Relaxed structures: Mg3FeAl9Si5

In Mg3FeAl9Si5, one Al atom in 18 (3-fold site) was replaced by Cu, Zn or Cd. All runs used one cell of 36 atoms, in which the atoms and the lattice relaxed.

Mg3FeAl9Si5 (P-62m), relaxed in r2SCAN:
{"group": "P-62m", "cell": {"a": 6.589, "c": 7.832}, "sites": [["Al", "3g", 0, 0.3753, 0.5], ["Al", "6i", 0, 0.7509, 0.2784], ["Fe", "1b", 0, 0, 0.5], ["Mg", "3f", 0, 0.4172, 0], ["Si", "1a", 0, 0, 0], ["Si", "4h", "1/3", "2/3", 0.2618]]}

Mg3FeAl9Si5 (P-62m), relaxed in PBEsol:
{"group": "P-62m", "cell": {"a": 6.594, "c": 7.804}, "sites": [["Al", "3g", 0, 0.6236, 0.5], ["Al", "6i", 0, 0.2484, 0.2769], ["Fe", "1b", 0, 0, 0.5], ["Mg", "3f", 0, 0.5817, 0], ["Si", "1a", 0, 0, 0], ["Si", "4h", "1/3", "2/3", 0.2633]]}

Cu substituting for Al (3-fold site) in Mg3FeAl9Si5 (P-62m), 1 in 18, relaxed in r2SCAN:
36
Lattice="6.5615 0 0.0034 -3.2808 5.714 -0.0017 0.008 0 15.6907" pbc="T T T"
Si 0.016 0 0.006
Mg 2.77 0 0.016
Mg 5.17 2.355 0.058
Mg 1.889 3.359 0.056
Cu 4.844 0 1.933
Si 3.23 1.874 2.005
Si -0.051 3.84 2.004
Al 0.729 1.439 2.237
Al 4.01 4.275 2.239
Al 5.059 1.819 3.809
Al 1.778 3.895 3.807
Al 2.485 0 3.865
Fe 0.033 0 3.97
Al 0.87 1.526 5.516
Al 4.151 4.188 5.518
Al 5.085 0 5.836
Si 3.347 1.848 5.833
Si 0.067 3.866 5.831
Mg -1.319 2.399 7.845
Mg 1.961 3.315 7.847
Si 0.057 0 7.913
Mg 2.777 0 7.859
Si 3.313 1.902 9.912
Si 0.033 3.812 9.91
Al 4.97 0 10.039
Al 0.847 1.433 10.06
Al -2.434 4.281 10.059
Fe 0.03 0 11.793
Al 2.484 0 11.793
Al -1.212 2.125 11.792
Al 2.069 3.589 11.793
Al 4.954 0 13.534
Al 0.84 1.418 13.546
Al -2.441 4.296 13.545
Si 3.307 1.909 13.653
Si 0.026 3.805 13.652

Cu substituting for Al (3-fold site) in Mg3FeAl9Si5 (P-62m), 1 in 18, relaxed in PBEsol:
36
Lattice="6.5808 0 0.002 -3.2904 5.7075 -0.001 0.0048 0 15.5436" pbc="T T T"
Mg 2.78 0 0.043
Si 6.573 0 0.036
Mg 5.185 2.364 0.07
Mg 1.894 3.344 0.069
Cu 4.813 0 2.013
Si 3.264 1.884 2.04
Si -0.026 3.823 2.039
Al 0.761 1.414 2.172
Al 4.052 4.294 2.173
Al 2.499 0 3.846
Al 5.232 1.973 3.779
Al 1.942 3.734 3.778
Fe 0.036 0 3.918
Al 0.852 1.462 5.546
Al -2.439 4.246 5.545
Al 5.019 0 5.69
Si 3.329 1.881 5.71
Si 0.039 3.827 5.709
Si 0.039 0 7.792
Mg 2.781 0 7.754
Mg -1.352 2.395 7.752
Mg 1.938 3.313 7.753
Si 3.307 1.901 9.822
Si 0.016 3.806 9.821
Al 4.967 0 9.935
Al 0.833 1.42 9.938
Al -2.457 4.287 9.937
Fe 0.017 0 11.68
Al 2.486 0 11.676
Al -1.216 2.145 11.678
Al 2.074 3.563 11.679
Al 4.953 0 13.409
Al 0.832 1.411 13.434
Al -2.459 4.297 13.433
Si 3.305 1.907 13.524
Si 0.015 3.8 13.523

Zn substituting for Al (3-fold site) in Mg3FeAl9Si5 (P-62m), 1 in 18, relaxed in r2SCAN:
36
Lattice="6.5917 0 -0.0102 -3.2959 5.7039 0.0051 -0.024 0 15.6739" pbc="T T T"
Mg 2.788 0 0.018
Mg 5.212 2.368 0.024
Mg 1.917 3.336 0.029
Si 3.248 1.911 2.049
Zn 4.875 0 2.111
Si -0.047 3.793 2.054
Al 0.773 1.414 2.199
Al 4.069 4.29 2.194
Fe -0.005 0 3.946
Al 2.445 0 3.909
Al 5.261 2.046 3.862
Al 1.965 3.658 3.867
Al 0.815 1.452 5.61
Al 4.111 4.252 5.605
Al 4.972 0 5.698
Si 3.292 1.885 5.779
Si -0.004 3.819 5.784
Mg 2.751 0 7.822
Mg -1.381 2.385 7.829
Mg 1.915 3.319 7.824
Si 0.006 0 7.853
Si 3.294 1.9 9.883
Si -0.002 3.804 9.888
Al 4.951 0 10.012
Al 0.819 1.425 10.025
Al -2.477 4.279 10.03
Fe 0.002 0 11.761
Al 2.469 0 11.756
Al -1.234 2.133 11.765
Al 2.062 3.571 11.76
Al 4.95 0 13.489
Al 0.829 1.417 13.502
Al -2.467 4.287 13.507
Si 3.301 1.905 13.626
Si 0.005 3.799 13.631
Si 0.026 0 15.653

Zn substituting for Al (3-fold site) in Mg3FeAl9Si5 (P-62m), 1 in 18, relaxed in PBEsol:
36
Lattice="6.598 0 -0.0094 -3.299 5.7086 0.0047 -0.0224 0 15.5874" pbc="T T T"
Mg 2.793 0 0.02
Mg 5.215 2.375 0.026
Mg 1.916 3.334 0.03
Zn 4.886 0 2.102
Si 3.259 1.909 2.055
Si -0.04 3.8 2.06
Al 0.776 1.409 2.167
Al 4.075 4.3 2.162
Al 5.296 2.076 3.845
Al 1.997 3.632 3.85
Fe 0 0 3.921
Al 2.459 0 3.885
Al 0.815 1.439 5.603
Al 4.114 4.269 5.598
Al 4.971 0 5.659
Si 3.295 1.893 5.726
Si -0.004 3.816 5.731
Si 0.003 0 7.803
Mg 2.757 0 7.777
Mg -1.386 2.39 7.784
Mg 1.913 3.318 7.78
Si 3.293 1.902 9.842
Si -0.006 3.807 9.847
Al 4.957 0 9.946
Al 0.814 1.421 9.957
Al -2.485 4.287 9.962
Fe -0.002 0 11.697
Al 2.477 0 11.692
Al -1.244 2.143 11.701
Al 2.055 3.566 11.696
Al 4.957 0 13.429
Al 0.825 1.416 13.439
Al -2.474 4.293 13.444
Si 3.301 1.905 13.54
Si 0.002 3.803 13.544
Si 0.018 0 15.576

Cd substituting for Al (3-fold site) in Mg3FeAl9Si5 (P-62m), 1 in 18, relaxed in r2SCAN:
36
Lattice="6.6395 0 -0.0091 -3.3198 5.7264 0.0045 -0.0213 0 15.7244" pbc="T T T"
Si 3.194 2.009 2.041
Si -0.126 3.718 2.045
Cd 4.838 0 2.088
Al 0.784 1.398 2.21
Al 4.104 4.329 2.206
Al -1.221 2.126 3.946
Al 2.099 3.6 3.941
Fe 0.035 0 4.007
Al 2.442 0 3.967
Al 5 0 5.689
Al 0.837 1.441 5.694
Al -2.482 4.285 5.699
Si 3.333 1.898 5.807
Si 0.013 3.828 5.812
Si 0.004 0 7.895
Mg 2.772 0 7.857
Mg -1.381 2.389 7.864
Mg 1.938 3.337 7.86
Si 3.32 1.907 9.916
Si 0.001 3.82 9.921
Al 4.989 0 10.043
Al 0.83 1.433 10.061
Al -2.49 4.294 10.066
Fe 0.002 0 11.791
Al 2.482 0 11.787
Al -1.242 2.135 11.79
Al 2.078 3.591 11.786
Al 4.984 0 13.516
Al 0.836 1.43 13.52
Al -2.483 4.296 13.525
Si 3.325 1.907 13.647
Si 0.006 3.819 13.651
Si 0.045 0 15.649
Mg 2.735 0 15.697
Mg 5.205 2.381 15.709
Mg 1.885 3.345 15.714

Cd substituting for Al (3-fold site) in Mg3FeAl9Si5 (P-62m), 1 in 18, relaxed in PBEsol:
36
Lattice="6.6383 0 -0.0108 -3.3191 5.7331 0.0054 -0.0255 0 15.6306" pbc="T T T"
Cd 4.856 0 2.037
Si 3.208 2.003 2.058
Si -0.112 3.73 2.063
Al 0.786 1.398 2.192
Al 4.105 4.335 2.186
Al 2.461 0 3.936
Al 5.377 2.116 3.906
Al 2.058 3.617 3.912
Fe 0.03 0 3.977
Al 5.008 0 5.679
Al 0.833 1.443 5.661
Al -2.487 4.291 5.667
Si 3.331 1.899 5.753
Si 0.012 3.834 5.759
Si 0.004 0 7.841
Mg 2.774 0 7.806
Mg -1.386 2.396 7.817
Mg 1.933 3.337 7.811
Si 3.312 1.91 9.869
Si -0.007 3.823 9.875
Al 4.985 0 9.972
Al 0.82 1.428 9.986
Al -2.5 4.305 9.991
Fe -0.003 0 11.721
Al 2.49 0 11.714
Al -1.251 2.148 11.721
Al 2.068 3.585 11.716
Al 4.988 0 13.449
Al 0.831 1.429 13.449
Al -2.488 4.304 13.454
Si 3.323 1.908 13.556
Si 0.004 3.825 13.561
Si 0.043 0 15.569
Mg 2.739 0 15.608
Mg 5.204 2.393 15.62
Mg 1.885 3.34 15.625
